Relaxed structures from a DFT study of C on Zr's site in ZrO2 (P21/c)

They can include metastable forms and reference structures, such as a clean host or a free molecule. Learned potentials proposed many of the starting structures, and made any amorphous part.

A periodic cell (CO96Zr47, charge -2), relaxed in r2SCAN:
144
Lattice="-4.2916 10.4506 -5.2504 -4.2916 -10.4506 -5.2504 -6.8758 0 10.5295" pbc="T T T"
O -8.908 -1.486 -7.705
O -6.932 -4.382 -7.059
Zr -10.278 -0.206 -6.825
O -6.889 0.908 -6.831
Zr -8.123 -2.834 -6.382
Zr -8.139 2.356 -6.352
O -6.342 -1.787 -6.152
O -6.388 3.513 -6.029
O -4.635 -9.051 -5.528
O -4.534 -3.973 -5.37
O -4.52 6.43 -5.359
O -9.698 1.248 -5.283
O -4.509 1.265 -5.333
O -9.181 -1.269 -5.117
O -7.356 -3.477 -4.421
O -7.351 6.954 -4.431
O -7.404 1.799 -4.336
Zr -10.76 -2.381 -4.158
Zr -5.626 -2.4 -4.163
Zr -5.584 8.106 -4.151
Zr -5.558 -7.72 -4.122
Zr -5.644 2.828 -4.134
Zr -8.505 -5.025 -3.722
Zr -3.391 -5.021 -3.726
Zr -8.546 0.221 -3.713
Zr -3.381 0.21 -3.708
Zr -3.388 5.438 -3.734
Zr -8.535 5.453 -3.719
O -6.795 -0.857 -3.47
O -6.785 -6.119 -3.437
O -11.941 -0.862 -3.428
O -6.812 4.358 -3.418
O -4.964 6.501 -2.757
O -10.105 -3.888 -2.728
O -4.962 -3.881 -2.749
O -10.124 1.342 -2.695
O -4.977 1.332 -2.731
O -5.156 -8.986 -2.572
O -4.427 -6.54 -2.507
O -4.494 -1.352 -2.515
O -9.631 -1.349 -2.498
O -9.646 3.872 -2.48
O -4.478 3.861 -2.515
O -7.785 -4.374 -1.794
O -2.61 -4.332 -1.827
O -7.801 0.836 -1.766
O -12.938 0.866 -1.796
O -2.649 0.872 -1.816
O -7.791 6.088 -1.785
Zr -6.039 -5.467 -1.533
Zr -11.209 -0.217 -1.505
Zr -6.049 -0.224 -1.52
Zr -6.041 5.009 -1.522
Zr -8.967 -2.838 -1.102
Zr -3.811 -2.831 -1.089
Zr -8.957 2.381 -1.085
Zr -3.804 2.388 -1.091
Zr -8.955 7.625 -1.088
O -7.239 -6.968 -0.796
O -12.375 -1.768 -0.816
O -7.238 -1.766 -0.829
O -2.206 -1.656 -0.791
O -7.233 3.47 -0.81
O -2.113 3.513 -0.814
O -7.251 8.716 -0.79
O -5.403 -3.961 -0.11
O -10.573 -3.93 -0.084
O -10.527 1.268 -0.081
O -5.402 1.266 -0.111
O -10.542 6.484 -0.096
O -5.392 6.492 -0.111
O -10.059 -6.475 0.13
O -4.925 -6.486 0.133
O -10.043 -1.271 0.119
O -4.943 -1.269 0.122
O -10.05 3.957 0.149
O -4.914 3.959 0.12
O -8.22 -8.695 0.837
O -8.227 -3.5 0.827
O -3.081 1.744 0.829
O -8.218 6.981 0.849
O -13.404 -3.392 0.907
O -13.236 1.497 0.862
O -8.227 1.746 0.855
Zr -6.476 -7.628 1.121
Zr -11.633 -2.394 1.094
Zr -6.487 -2.41 1.107
Zr -6.48 2.827 1.112
Zr -11.564 2.856 1.145
C -13.687 0.308 1.275
Zr -4.246 0.214 1.533
Zr -9.407 -5.01 1.552
O -12.638 -0.49 1.628
Zr -9.417 0.209 1.555
Zr -9.39 5.47 1.566
O -7.686 -0.884 1.81
O -2.551 -0.871 1.809
O -7.66 4.365 1.816
O -7.687 -6.114 1.856
O -12.833 4.289 1.851
O -10.977 -3.885 2.525
O -5.834 -3.897 2.523
O -5.847 1.337 2.51
O -10.984 6.583 2.534
O -10.938 1.396 2.581
O -10.554 -1.357 2.741
O -5.36 -1.364 2.738
O -5.336 3.87 2.746
O -10.461 9.115 2.701
O -10.499 -6.598 2.768
O -10.473 3.905 2.773
O -8.662 -4.363 3.473
O -8.653 0.845 3.475
O -3.546 0.831 3.469
O -8.656 6.07 3.489
Zr -6.914 -0.226 3.73
Zr -6.916 5.014 3.734
Zr -12.089 -5.468 3.765
Zr -6.937 -5.466 3.76
Zr -12.123 -0.145 3.787
Zr -12.075 4.988 3.773
Zr -9.892 -8.101 4.158
Zr -9.86 -2.826 4.167
Zr -9.818 2.396 4.195
Zr -4.662 2.378 4.15
Zr -9.878 7.664 4.177
O -8.115 -1.748 4.439
O -8.073 3.461 4.435
O -8.122 -6.995 4.524
O -6.245 1.266 5.131
O -11.041 9.03 5.205
O -10.891 -6.511 5.399
O -10.927 -1.27 5.395
O -5.782 -1.271 5.354
O -10.904 3.925 5.399
O -9.077 -3.498 6.078
O -9.055 1.729 6.097
Zr -7.351 -2.394 6.363
Zr -7.33 2.824 6.362
Zr -5.096 0.208 6.768
O -8.534 -0.892 7.095
O -8.507 4.365 7.057
O -6.657 1.327 7.731
Zr -7.754 -0.223 9.035

A periodic cell (CO96Zr47, charge -1, atomic moments summing to 0.7 μB), relaxed in r2SCAN:
144
Lattice="-4.2916 10.4506 -5.2504 -4.2916 -10.4506 -5.2504 -6.8758 0 10.5295" pbc="T T T"
O -8.901 -1.455 -7.695
O -6.797 0.985 -7.41
O -6.925 -4.342 -7.066
Zr -10.312 -0.208 -6.814
Zr -8.138 -2.827 -6.376
Zr -8.174 2.389 -6.395
O -6.386 -1.681 -6.108
O -6.393 3.485 -6.079
O -4.63 -9.06 -5.491
O -4.54 -3.954 -5.37
O -4.505 1.255 -5.368
O -4.522 6.447 -5.358
O -9.691 1.266 -5.297
O -9.2 -1.265 -5.11
O -7.274 1.588 -4.609
O -7.351 -3.477 -4.437
O -7.34 6.941 -4.434
Zr -5.641 2.814 -4.172
Zr -5.576 -7.701 -4.132
Zr -10.775 -2.377 -4.146
Zr -5.632 -2.395 -4.142
Zr -5.58 8.121 -4.143
Zr -8.516 -5.01 -3.722
Zr -3.394 -5.007 -3.728
Zr -8.549 0.213 -3.726
Zr -3.365 0.219 -3.695
Zr -3.397 5.442 -3.729
Zr -8.537 5.454 -3.725
O -6.797 -6.107 -3.434
O -11.954 -0.86 -3.418
O -6.823 -0.899 -3.424
O -6.853 4.277 -3.425
O -4.973 1.339 -2.751
O -4.972 6.514 -2.756
O -10.112 -3.877 -2.723
O -4.965 -3.87 -2.742
O -10.116 1.347 -2.711
O -5.126 -8.989 -2.58
O -4.442 -6.527 -2.514
O -9.636 -1.335 -2.486
O -4.494 -1.34 -2.506
O -9.65 3.877 -2.494
O -4.483 3.874 -2.52
O -7.786 -4.344 -1.799
O -2.621 -4.33 -1.821
O -12.942 0.877 -1.786
O -7.76 0.921 -1.847
O -2.647 0.882 -1.81
O -7.784 6.095 -1.81
Zr -6.057 -5.45 -1.535
Zr -11.218 -0.202 -1.501
Zr -6.052 -0.218 -1.522
Zr -6.046 5.006 -1.527
Zr -8.979 -2.822 -1.089
Zr -3.81 -2.825 -1.078
Zr -8.963 2.4 -1.093
Zr -3.811 2.398 -1.097
Zr -8.961 7.623 -1.091
O -7.248 -6.951 -0.791
O -12.384 -1.748 -0.798
O -7.264 -1.723 -0.799
O -2.187 -1.661 -0.781
O -7.248 3.5 -0.792
O -2.119 3.524 -0.812
O -7.261 8.723 -0.785
O -5.405 -3.966 -0.104
O -10.586 -3.912 -0.076
O -10.533 1.283 -0.09
O -5.403 1.276 -0.117
O -10.548 6.493 -0.096
O -5.397 6.497 -0.113
O -10.068 -6.464 0.135
O -4.901 -6.518 0.106
O -10.066 -1.255 0.143
O -4.944 -1.269 0.126
O -10.052 3.968 0.143
O -4.917 3.967 0.119
O -8.222 -8.697 0.833
O -8.23 -3.496 0.83
O -8.211 1.737 0.827
O -3.082 1.748 0.825
O -8.219 6.976 0.84
O -13.405 -3.397 0.903
O -13.307 1.581 0.928
Zr -6.493 -7.623 1.117
Zr -11.666 -2.377 1.096
Zr -6.493 -2.402 1.115
Zr -6.479 2.845 1.113
Zr -11.578 2.871 1.149
Zr -9.394 0.233 1.54
Zr -4.256 0.224 1.531
Zr -9.416 -5.003 1.554
Zr -9.395 5.476 1.566
O -12.745 -0.521 1.747
O -7.69 -0.887 1.83
O -2.561 -0.871 1.82
C -13.595 0.562 1.786
O -12.823 4.336 1.84
O -7.674 4.362 1.83
O -7.693 -6.11 1.856
O -10.976 -3.864 2.529
O -5.834 -3.895 2.524
O -5.851 1.347 2.512
O -10.988 6.591 2.539
O -10.929 1.384 2.551
O -5.362 -1.357 2.746
O -5.341 3.885 2.749
O -10.47 9.122 2.719
O -10.506 -6.591 2.778
O -10.564 -1.338 2.771
O -10.48 3.907 2.771
O -8.66 -4.366 3.477
O -8.65 0.859 3.471
O -3.544 0.855 3.462
O -8.66 6.093 3.488
Zr -6.911 -0.22 3.74
Zr -6.925 5.029 3.74
Zr -12.089 -5.456 3.766
Zr -6.936 -5.465 3.76
Zr -12.005 -0.214 3.81
Zr -12.082 5.004 3.764
Zr -9.891 -8.104 4.186
Zr -9.837 -2.844 4.179
Zr -9.808 2.407 4.18
Zr -4.676 2.391 4.152
Zr -9.884 7.676 4.187
O -8.082 3.479 4.446
O -8.126 -6.993 4.528
O -8.117 -1.736 4.451
O -6.253 1.277 5.141
O -11.01 9.079 5.257
O -10.907 -6.494 5.403
O -10.914 -1.277 5.407
O -5.781 -1.264 5.365
O -10.932 3.924 5.397
O -9.078 -3.49 6.081
O -9.067 1.744 6.096
Zr -7.347 -2.385 6.372
Zr -7.334 2.834 6.375
Zr -5.107 0.218 6.779
O -8.533 -0.887 7.108
O -8.519 4.373 7.065
O -6.665 1.335 7.749
Zr -7.75 -0.214 9.053

A periodic cell (CO96Zr47, charge +1, atomic moments summing to 0.9 μB), relaxed in r2SCAN:
144
Lattice="-4.2916 10.4506 -5.2504 -4.2916 -10.4506 -5.2504 -6.8758 0 10.5295" pbc="T T T"
O -8.886 -1.45 -7.7
O -6.803 0.976 -7.413
O -6.921 -4.335 -7.073
Zr -10.309 -0.191 -6.806
Zr -8.131 -2.83 -6.365
Zr -8.207 2.44 -6.362
O -6.384 -1.67 -6.103
O -6.392 3.474 -6.089
O -4.58 -9.05 -5.503
O -4.535 -3.953 -5.374
O -4.505 1.245 -5.361
O -4.509 6.454 -5.359
O -9.697 1.271 -5.291
O -9.187 -1.258 -5.117
O -7.273 1.589 -4.617
O -7.339 -3.477 -4.438
O -7.355 6.955 -4.432
Zr -10.764 -2.373 -4.15
Zr -5.644 2.817 -4.171
Zr -5.571 -7.694 -4.134
Zr -5.625 -2.407 -4.133
Zr -5.642 8.069 -4.044
Zr -8.516 -5.011 -3.73
Zr -3.386 -5.012 -3.736
Zr -8.536 0.21 -3.724
Zr -3.365 0.23 -3.703
Zr -8.548 5.443 -3.714
Zr -3.397 5.436 -3.731
O -6.794 -6.11 -3.441
O -11.953 -0.86 -3.414
O -6.793 -0.895 -3.425
O -6.853 4.284 -3.431
O -10.104 -3.875 -2.725
O -4.95 -3.863 -2.734
O -10.11 1.342 -2.707
O -4.964 1.346 -2.746
O -4.976 6.506 -2.741
O -5.089 -8.987 -2.58
O -4.445 -6.511 -2.518
O -9.629 -1.333 -2.493
O -4.448 -1.342 -2.497
O -9.643 3.876 -2.498
O -4.481 3.883 -2.523
O -7.78 -4.339 -1.811
O -2.612 -4.331 -1.817
O -12.949 0.892 -1.781
O -7.748 0.915 -1.846
O -2.643 0.884 -1.817
O -7.78 6.104 -1.816
Zr -6.07 -5.449 -1.542
Zr -11.223 -0.199 -1.509
Zr -6.032 -0.213 -1.522
Zr -6.052 4.999 -1.521
Zr -8.958 -2.812 -1.104
Zr -3.81 -2.847 -1.09
Zr -8.955 2.388 -1.102
Zr -3.817 2.414 -1.092
Zr -8.956 7.635 -1.093
O -7.245 -6.95 -0.788
O -12.416 -1.729 -0.786
O -7.243 -1.722 -0.803
O -2.024 -1.708 -0.807
O -7.247 3.493 -0.797
O -2.106 3.518 -0.821
O -7.25 8.732 -0.788
O -12.408 3.457 -0.709
O -5.383 -3.965 -0.117
O -10.583 -3.907 -0.088
O -10.551 1.29 -0.085
O -5.396 1.277 -0.112
O -10.539 6.498 -0.101
O -5.389 6.496 -0.111
O -10.063 -6.454 0.115
O -4.903 -6.519 0.106
O -10.075 -1.254 0.13
O -4.904 -1.274 0.117
O -10.037 3.977 0.136
O -4.913 3.961 0.113
O -8.227 -8.698 0.833
O -8.222 -3.494 0.819
O -8.222 1.739 0.827
O -3.059 1.735 0.813
O -8.211 6.987 0.836
O -13.423 -3.363 0.901
O -13.36 1.571 0.98
Zr -6.5 -7.634 1.122
Zr -11.623 -2.449 1.059
Zr -6.484 -2.395 1.11
Zr -6.48 2.839 1.109
Zr -11.529 2.909 1.139
Zr -9.392 -5.009 1.541
Zr -9.393 0.231 1.532
Zr -4.258 0.233 1.532
Zr -9.378 5.486 1.546
O -12.87 -0.505 1.73
O -7.695 -0.888 1.822
O -2.57 -0.884 1.831
O -12.817 4.326 1.84
O -7.663 4.369 1.821
O -7.689 -6.118 1.862
C -13.365 0.669 1.883
O -10.96 -3.884 2.519
O -5.835 -3.895 2.517
O -5.851 1.346 2.51
O -10.974 1.37 2.544
O -10.977 6.582 2.528
O -10.612 -1.354 2.741
O -5.365 -1.352 2.742
O -5.333 3.883 2.737
O -10.474 9.125 2.745
O -10.504 -6.584 2.754
O -10.464 3.907 2.757
O -8.652 -4.376 3.472
O -8.677 0.845 3.466
O -3.53 0.867 3.454
O -8.646 6.105 3.482
Zr -6.916 -0.219 3.738
Zr -6.901 5.019 3.718
Zr -6.92 -5.453 3.754
Zr -12.092 -5.447 3.758
Zr -12.076 5 3.762
Zr -11.96 -0.253 3.869
Zr -9.884 -8.049 4.13
Zr -4.673 2.391 4.146
Zr -9.818 -2.863 4.174
Zr -9.808 2.408 4.174
Zr -9.859 7.626 4.151
O -8.119 -1.74 4.442
O -8.083 3.482 4.423
O -6.253 1.28 5.129
O -11.118 9.094 5.274
O -10.895 -6.491 5.392
O -10.898 -1.285 5.404
O -5.785 -1.263 5.368
O -10.938 3.923 5.387
O -9.07 -3.493 6.078
O -9.07 1.76 6.087
Zr -7.338 2.848 6.343
Zr -7.348 -2.38 6.371
Zr -5.098 0.213 6.769
O -8.514 4.391 7.047
O -8.519 -0.854 7.077
O -6.664 1.35 7.723
Zr -7.745 -0.115 8.985

A periodic cell (CO96Zr47, charge +3, atomic moments summing to 0.9 μB), relaxed in r2SCAN:
144
Lattice="-4.2916 10.4506 -5.2504 -4.2916 -10.4506 -5.2504 -6.8758 0 10.5295" pbc="T T T"
O -8.454 -0.112 -10.191
O -8.88 -1.467 -7.766
O -6.805 0.98 -7.426
O -6.918 -4.358 -7.06
Zr -10.285 -0.182 -6.828
Zr -8.13 -2.821 -6.379
Zr -8.197 2.46 -6.359
O -6.379 -1.681 -6.128
O -6.386 3.505 -6.099
O -4.515 -4.011 -5.363
O -4.512 1.262 -5.377
O -4.477 6.596 -5.372
O -4.628 -9.351 -5.348
O -9.685 1.276 -5.303
O -9.171 -1.251 -5.147
O -7.265 1.61 -4.624
O -7.34 -3.477 -4.447
O -7.376 6.969 -4.391
Zr -10.761 -2.354 -4.158
Zr -5.646 2.847 -4.184
Zr -5.63 -2.415 -4.137
Zr -5.71 8.017 -4.053
Zr -5.664 -7.587 -4.035
Zr -3.434 0.252 -3.753
Zr -8.553 -4.975 -3.732
Zr -3.378 -5.022 -3.719
Zr -8.523 0.217 -3.738
Zr -8.561 5.425 -3.698
Zr -3.381 5.454 -3.722
O -6.816 -6.072 -3.418
O -11.969 -0.86 -3.401
O -6.781 -0.895 -3.437
O -6.846 4.301 -3.429
O -4.981 1.359 -2.76
O -10.11 -3.866 -2.727
O -4.943 -3.846 -2.726
O -10.105 1.343 -2.71
O -4.978 6.492 -2.749
O -5.085 -8.955 -2.592
O -4.471 -6.468 -2.488
O -9.621 -1.324 -2.509
O -4.436 -1.326 -2.5
O -9.631 3.875 -2.501
O -4.463 3.886 -2.527
O -7.742 0.914 -1.856
O -2.669 0.887 -1.866
O -7.787 -4.318 -1.808
O -2.598 -4.309 -1.822
O -12.944 0.895 -1.755
O -7.784 6.098 -1.8
Zr -6.077 -5.406 -1.494
Zr -11.194 -0.191 -1.507
Zr -6.033 -0.209 -1.526
Zr -6.05 5 -1.515
Zr -8.953 -2.794 -1.103
Zr -3.802 -2.813 -1.095
Zr -8.939 2.386 -1.105
Zr -3.828 2.421 -1.103
Zr -8.934 7.649 -1.093
O -7.238 -6.951 -0.79
O -1.939 -1.763 -0.752
O -12.39 -1.725 -0.786
O -7.235 -1.71 -0.8
O -2.042 3.439 -0.817
O -7.232 3.488 -0.796
O -7.232 8.745 -0.8
O -12.386 3.46 -0.747
O -10.57 -3.909 -0.088
O -5.364 -3.947 -0.107
O -10.546 1.3 -0.084
O -5.381 1.281 -0.111
O -10.523 6.502 -0.112
O -5.391 6.507 -0.114
O -10.053 -6.465 0.127
O -4.903 -6.51 0.117
O -4.892 -1.267 0.116
O -10.059 -1.244 0.127
O -10.034 3.979 0.12
O -4.891 3.966 0.113
O -8.212 -3.479 0.822
O -8.212 1.742 0.826
O -3.046 1.728 0.808
O -8.203 6.997 0.842
O -8.231 -8.704 0.855
O -13.416 -3.327 0.899
O -13.368 1.606 0.972
Zr -6.493 -7.64 1.121
Zr -11.59 -2.441 1.069
Zr -6.478 -2.381 1.114
Zr -6.466 2.83 1.111
Zr -11.499 2.904 1.156
Zr -9.373 -4.999 1.533
Zr -9.377 0.235 1.536
Zr -4.264 0.232 1.543
Zr -9.344 5.457 1.508
O -12.827 -0.469 1.709
O -7.666 -6.104 1.847
O -7.68 -0.874 1.829
O -2.563 -0.872 1.812
O -12.804 4.327 1.838
O -7.635 4.36 1.825
C -13.354 0.689 1.871
O -10.954 -3.887 2.523
O -5.831 -3.889 2.52
O -5.846 1.349 2.531
O -10.961 1.382 2.544
O -10.932 6.543 2.5
O -10.598 -1.352 2.74
O -10.444 3.907 2.75
O -5.308 3.881 2.745
O -10.469 -6.581 2.765
O -5.354 -1.342 2.755
O -10.514 9.085 2.845
O -8.644 -4.385 3.468
O -8.672 0.846 3.479
O -3.509 0.872 3.454
O -8.608 6.074 3.468
Zr -6.889 -5.421 3.727
Zr -12.062 5.03 3.747
Zr -6.848 4.99 3.73
Zr -12.087 -5.463 3.754
Zr -6.916 -0.22 3.756
Zr -11.962 -0.254 3.852
Zr -9.777 -7.981 4.126
Zr -9.734 7.543 4.107
Zr -9.813 -2.873 4.169
Zr -9.793 2.418 4.172
Zr -4.662 2.38 4.164
O -8.099 -1.772 4.427
O -8.068 3.484 4.437
O -6.258 1.274 5.171
O -10.897 -6.616 5.425
O -10.91 -1.292 5.391
O -5.785 -1.265 5.411
O -10.938 3.991 5.375
O -9.058 -3.515 6.068
O -9.078 1.761 6.091
Zr -7.328 -2.441 6.342
Zr -7.335 2.836 6.355
Zr -5.102 0.221 6.807
O -8.564 -0.896 7.012
O -8.5 4.393 7.054
O -6.691 1.357 7.815
Zr -7.891 -0.239 8.815

A periodic cell (CO48Zr23, charge +2), relaxed in r2SCAN:
72
Lattice="6.0144 -5.2253 -5.2696 6.0144 5.2253 -5.2696 3.4302 0 10.5104" pbc="T T T"
O 8.463 0.799 -7.011
Zr 10.22 -0.106 -6.8
Zr 7.328 2.451 -6.373
O 9.06 -1.827 -5.97
O 6.178 3.887 -5.356
O 10.887 1.293 -5.253
O 6.262 -1.203 -5.206
O 11.454 -1.239 -5.235
O 6.845 -3.678 -4.581
O 8.093 1.774 -4.426
Zr 9.992 -2.297 -4.189
Zr 9.829 2.758 -4.184
Zr 4.786 -2.407 -4.113
Zr 6.914 0.231 -3.767
Zr 12.134 0.253 -3.733
O 8.654 -0.929 -3.483
O 10.54 1.333 -2.718
O 5.407 1.528 -2.734
C 7.303 4.831 -2.719
O 11.03 -1.326 -2.584
O 6.193 4.166 -2.608
O 5.07 -3.69 -2.486
O 5.889 -1.24 -2.529
O 7.525 -4.556 -1.98
O 12.959 0.964 -1.916
O 2.537 0.909 -1.809
O 7.718 0.862 -1.832
Zr 9.419 -0.235 -1.558
Zr 4.234 -0.196 -1.538
Zr 6.397 -2.768 -1.114
Zr 6.57 2.342 -1.082
O 8.244 -1.819 -0.919
O 3.066 -1.694 -0.751
O 8.273 3.514 -0.84
O 4.926 1.274 -0.105
O 10.109 1.261 -0.129
O 5.41 -1.295 0.083
O 10.537 -1.27 0.085
O 7.312 -3.589 0.642
O 7.285 1.696 0.759
O 12.451 1.696 0.79
Zr 8.962 -2.404 1.039
Zr 9.044 2.81 1.061
Zr 6.065 0.21 1.501
Zr 11.237 0.217 1.509
O 7.733 -0.941 1.788
O 7.792 4.268 1.809
O 13.023 -0.912 1.905
O 2.32 -0.827 1.923
O 9.681 -3.887 2.425
O 9.651 1.347 2.48
O 4.395 1.351 2.472
O 10.189 3.875 2.627
O 4.857 -1.33 2.676
O 10.091 -1.326 2.681
O 6.782 0.896 3.376
Zr 8.611 4.939 3.64
Zr 8.532 -0.211 3.715
Zr 3.546 -0.205 3.804
Zr 10.765 -2.764 4.027
Zr 5.639 2.418 4.131
Zr 5.703 -2.856 4.171
O 7.244 3.607 4.436
O 7.332 -1.671 4.47
O 9.128 -3.824 5.006
O 4.092 1.268 5.118
O 9.193 1.276 5.114
O 4.603 -1.256 5.329
O 6.442 1.738 6
Zr 8.155 2.886 6.229
Zr 5.277 0.231 6.761
O 6.984 -0.87 7.092

A periodic cell (CO48Zr23, charge +4), relaxed in r2SCAN:
72
Lattice="6.0144 -5.2253 -5.2696 6.0144 5.2253 -5.2696 3.4302 0 10.5104" pbc="T T T"
O 12.183 0.146 -7.811
O 8.516 0.906 -7.049
Zr 10.071 -0.319 -6.647
Zr 7.369 2.444 -6.391
O 8.951 -1.814 -5.92
O 10.892 1.308 -5.459
O 6.216 -1.145 -5.19
O 11.326 -1.286 -5.107
O 6.804 4.441 -5.068
O 7.947 -4.075 -4.551
O 8.108 1.733 -4.442
Zr 9.829 2.77 -4.207
Zr 9.86 -2.413 -4.1
Zr 12.073 0.229 -3.769
Zr 6.925 0.242 -3.74
O 8.579 -0.975 -3.418
O 10.453 1.326 -2.792
O 5.364 1.391 -2.712
O 5.704 -1.574 -2.563
O 10.988 -1.353 -2.532
O 5.867 3.881 -2.423
O 7.633 0.784 -1.779
O 2.493 0.929 -1.841
O 12.742 0.896 -1.836
O 7.171 -4.609 -1.667
Zr 4.184 -0.18 -1.572
Zr 9.429 -0.202 -1.538
Zr 14.502 -0.071 -1.55
Zr 6.529 2.32 -1.014
Zr 6.481 -2.625 -0.938
O 8.284 -1.806 -0.841
O 3.107 -1.741 -0.826
O 8.203 3.479 -0.85
O 4.877 1.255 -0.064
O 10.038 1.296 -0.13
O 5.404 -1.242 0.138
O 10.571 -1.227 0.104
O 12.368 1.782 0.803
O 7.232 -3.431 0.856
C 1.702 -0.113 0.853
O 7.219 1.763 0.857
Zr 8.987 -2.344 1.125
Zr 8.96 2.865 1.133
Zr 11.207 0.252 1.505
Zr 6.025 0.245 1.573
O 2.496 -0.767 1.678
O 7.761 -0.829 1.809
O 7.777 4.404 1.804
O 12.982 -0.822 1.913
O 9.61 -3.853 2.479
O 9.651 1.372 2.502
O 4.383 1.343 2.57
O 4.781 -1.32 2.731
O 10.101 -1.321 2.728
O 10.086 3.926 2.769
O 6.794 0.97 3.437
Zr 8.54 -0.117 3.7
Zr 3.353 -0.203 3.779
Zr 10.64 -2.85 4.117
Zr 5.553 -2.805 4.14
Zr 5.622 2.446 4.172
O 7.223 -1.577 4.418
O 7.507 3.556 4.534
O 8.979 -3.715 5.002
O 4.025 1.28 5.128
O 9.21 1.438 5.148
O 4.473 -1.237 5.361
O 6.327 1.833 6.104
Zr 8.021 -2.273 6.185
Zr 8.011 2.811 6.384
Zr 5.146 0.228 6.782
O 6.905 -0.752 7.028

A periodic cell (CO48Zr23, charge -2), relaxed in r2SCAN:
72
Lattice="6.0144 -5.2253 -5.2696 6.0144 5.2253 -5.2696 3.4302 0 10.5104" pbc="T T T"
O 8.433 0.783 -7.059
Zr 10.243 -0.241 -6.806
Zr 7.308 2.402 -6.372
O 9.029 -1.788 -5.993
O 10.935 1.203 -5.299
O 6.162 3.813 -5.315
O 6.29 -1.318 -5.148
O 11.416 -1.3 -5.113
O 8.094 1.697 -4.481
O 8.095 -3.565 -4.35
Zr 9.788 2.818 -4.162
Zr 4.749 -2.516 -4.144
Zr 9.902 -2.36 -4.143
Zr 6.901 0.196 -3.77
Zr 12.077 0.214 -3.729
C 7.373 -4.283 -3.526
O 8.646 -0.916 -3.43
O 5.348 1.282 -2.784
O 10.493 1.345 -2.733
O 5.039 -3.737 -2.505
O 5.876 -1.338 -2.539
O 10.966 -1.333 -2.507
O 5.65 3.767 -2.431
O 7.803 -4.071 -2.217
O 7.701 0.923 -1.871
O 12.874 0.953 -1.92
O 2.525 0.856 -1.833
Zr 4.231 -0.255 -1.567
Zr 9.369 -0.227 -1.526
Zr 14.604 -0.237 -1.529
Zr 6.455 2.382 -1.151
Zr 6.379 -2.845 -1.117
O 3.067 -1.779 -0.837
O 8.148 -1.69 -0.8
O 8.133 3.593 -0.79
O 4.906 1.241 -0.144
O 10.057 1.267 -0.136
O 5.393 -1.316 0.089
O 10.499 -1.285 0.112
O 7.334 -3.665 0.619
O 7.268 1.679 0.755
O 12.398 1.681 0.78
Zr 8.964 -2.435 1.039
Zr 8.96 2.838 1.073
Zr 6.075 0.198 1.496
Zr 11.187 0.209 1.528
O 7.749 -0.973 1.823
O 12.854 -0.926 1.836
O 2.739 -0.955 1.871
O 7.743 4.26 1.876
O 9.68 -3.932 2.396
O 4.538 1.346 2.463
O 9.592 1.34 2.482
O 10.073 -1.398 2.729
O 10.148 3.872 2.658
O 5.057 -1.332 2.763
O 6.862 0.918 3.381
Zr 3.388 -0.273 3.632
Zr 8.531 -0.263 3.739
Zr 10.73 -2.879 4.097
Zr 5.645 -2.843 4.155
Zr 5.658 2.384 4.152
O 7.304 -1.674 4.491
O 7.22 3.629 4.507
O 9.08 -3.82 4.915
O 9.183 1.199 5.126
O 4.077 1.259 5.066
O 4.506 -1.286 5.329
O 6.425 1.701 6.029
Zr 8.158 2.899 6.355
Zr 5.237 0.186 6.719
O 6.944 -0.935 7.06

A periodic cell (CO48Zr23, charge -2), relaxed in r2SCAN:
72
Lattice="6.0144 -5.2253 -5.2696 6.0144 5.2253 -5.2696 3.4302 0 10.5104" pbc="T T T"
O 8.438 0.797 -7.023
Zr 10.254 -0.226 -6.811
Zr 7.312 -2.903 -6.361
Zr 7.299 2.422 -6.363
O 9.021 -1.778 -5.996
O 10.891 1.275 -5.294
O 6.142 3.813 -5.324
O 6.275 -1.319 -5.13
O 11.403 -1.264 -5.12
O 8.197 -3.703 -4.413
O 8.057 1.82 -4.388
Zr 9.862 -2.376 -4.155
Zr 9.801 2.868 -4.187
Zr 4.74 -2.518 -4.132
Zr 6.902 0.2 -3.757
Zr 12.045 0.238 -3.719
O 8.645 -0.891 -3.445
O 5.343 1.276 -2.779
O 10.465 1.375 -2.739
O 5.111 -3.79 -2.563
O 5.886 -1.346 -2.531
O 10.961 -1.307 -2.5
O 5.645 3.749 -2.429
O 7.796 -4.192 -2.052
O 12.838 0.947 -1.886
O 2.542 0.855 -1.837
O 7.671 0.884 -1.836
Zr 4.267 -0.248 -1.552
Zr 9.372 -0.222 -1.518
Zr 14.588 -0.22 -1.528
Zr 6.459 -2.902 -1.17
Zr 6.461 2.388 -1.146
O 8.194 3.541 -0.874
O 3.066 -1.765 -0.823
O 8.183 -1.709 -0.805
O 4.93 1.264 -0.139
O 10.044 1.275 -0.127
O 5.402 -1.283 0.094
O 10.503 -1.27 0.135
O 7.299 -3.61 0.69
O 7.258 1.719 0.783
O 12.371 1.704 0.797
Zr 8.957 -2.416 1.074
Zr 8.964 2.849 1.08
Zr 6.06 0.226 1.505
Zr 11.182 0.216 1.547
C 1.679 0.436 1.563
O 2.764 -0.531 1.693
O 7.737 -0.943 1.827
O 12.857 -0.909 1.842
O 7.75 4.301 1.843
O 9.679 -3.923 2.433
O 4.555 1.391 2.503
O 9.589 1.353 2.493
O 4.921 -1.331 2.738
O 10.142 3.88 2.672
O 10.066 -1.394 2.755
O 6.847 0.908 3.41
Zr 3.376 -0.163 3.715
Zr 8.528 -0.262 3.753
Zr 5.611 -2.827 4.16
Zr 5.655 2.41 4.16
O 7.288 -1.681 4.479
O 7.22 3.63 4.499
O 9.084 -3.838 4.962
O 9.202 1.198 5.136
O 4.077 1.281 5.109
O 4.516 -1.259 5.354
O 6.43 1.713 6.038
Zr 8.152 2.903 6.362
Zr 5.255 0.198 6.753
O 6.953 -0.933 7.076
